Relaxed structures: YPtZn

The amount of Cu in YPtZn was varied, by putting it in place of one Zn atom in cells of 27 and 15 atoms. In each cell the atoms and the lattice relaxed.

Cu substituting for Zn in YPtZn (I4mm), 11.1% Cu, relaxed in PBEsol (VASP):
{"group": "I4mm", "cell": {"a": 10.572, "c": 8.947}, "sites": [["Cu", "2a", 0, 0, 0.3302], ["Pt", "2a", 0, 0, 0.689], ["Pt", "8c", 0.1747, 0.1747, 0.1739], ["Pt", "8d", 0, 0.3359, 0.6724], ["Y", "2a", 0, 0, 0.0257], ["Y", "8c", 0.1638, 0.1638, 0.5032], ["Y", "8d", 0, 0.333, 0.0026], ["Zn", "8c", 0.1642, 0.1642, 0.8204], ["Zn", "8d", 0, 0.332, 0.3162]]}

Cu substituting for Zn in YPtZn (I4mm), 20% Cu, relaxed in PBEsol (VASP):
{"group": "I4", "cell": {"a": 7.906, "c": 8.861}, "sites": [["Cu", "2a", 0, 0, 0.6704], ["Pt", "2a", 0, 0, 0.3154], ["Pt", "8c", 0.0997, 0.3111, 0.83], ["Y", "2a", 0, 0, 0.9797], ["Y", "8c", 0.101, 0.2957, 0.4985], ["Zn", "8c", 0.0992, 0.2976, 0.1802]]}
